Relaxed structures: GaN

In a sheet of GaN, every N atom was replaced by P, As or Sb. Each began in the structure of GaN, and the atoms and the in-plane lattice relaxed within its symmetry.

A sheet of GaN, relaxed in PBE (VASP):
2
Lattice="3.2108 0 0 -1.6054 2.7806 0 0 0 13" pbc="T T F"
Ga 0 0 6.5
N 0 1.854 6.5

A sheet of GaN, relaxed in PBE+D3(BJ) (GPAW):
2
Lattice="3.2648 0 0 -1.6324 2.8274 0 0 0 13" pbc="T T F"
Ga 0 0 6.5
N 0 1.885 6.5

A sheet of GaN, relaxed in PBE+D3 (CP2K):
2
Lattice="3.2203 0 0 -1.6101 2.7888 0 0 0 13" pbc="T T F"
Ga 0 0 6.5
N 0 1.859 6.5

A sheet of GaP, unstable to distortion according to a learned potential, relaxed in PBE (VASP):
2
Lattice="3.9184 0 0 -1.9592 3.3935 0 0 0 13" pbc="T T F"
Ga 0 0 6.5
P 0 2.262 6.5

A sheet of GaP, unstable to distortion according to a learned potential, relaxed in PBE+D3 (CP2K):
2
Lattice="3.9223 0 0 -1.9612 3.3968 0 0 0 13" pbc="T T F"
Ga 0 0 6.5
P 0 2.265 6.5

A sheet of GaAs, unstable to distortion according to a learned potential, relaxed in PBE (VASP):
2
Lattice="4.103 0 0 -2.0515 3.5533 0 0 0 13" pbc="T T F"
Ga 0 0 6.5
As 0 2.369 6.5

A sheet of GaAs, unstable to distortion according to a learned potential, relaxed in PBE+D3 (CP2K):
2
Lattice="4.107 0 0 -2.0535 3.5567 0 0 0 13" pbc="T T F"
Ga 0 0 6.5
As 0 2.371 6.5

A sheet of GaSb, unstable to distortion according to a learned potential, relaxed in PBE (VASP):
2
Lattice="4.453 0 0 -2.2265 3.8564 0 0 0 13" pbc="T T F"
Ga 0 0 6.5
Sb 0 2.571 6.5

A sheet of GaSb, unstable to distortion according to a learned potential, relaxed in PBE+D3(BJ) (GPAW):
2
Lattice="4.4321 0 0 -2.216 3.8383 0 0 0 13" pbc="T T F"
Ga 0 0 6.5
Sb 0 2.559 6.5

A sheet of GaSb, unstable to distortion according to a learned potential, relaxed in r2SCAN (VASP):
2
Lattice="4.396 0 0 -2.198 3.807 0 0 0 13" pbc="T T F"
Ga 0 0 6.5
Sb 0 2.538 6.5

A sheet of GaSb, unstable to distortion according to a learned potential, relaxed in PBE+D3 (CP2K):
2
Lattice="4.4611 0 0 -2.2306 3.8635 0 0 0 13" pbc="T T F"
Ga 0 0 6.5
Sb 0 2.576 6.5
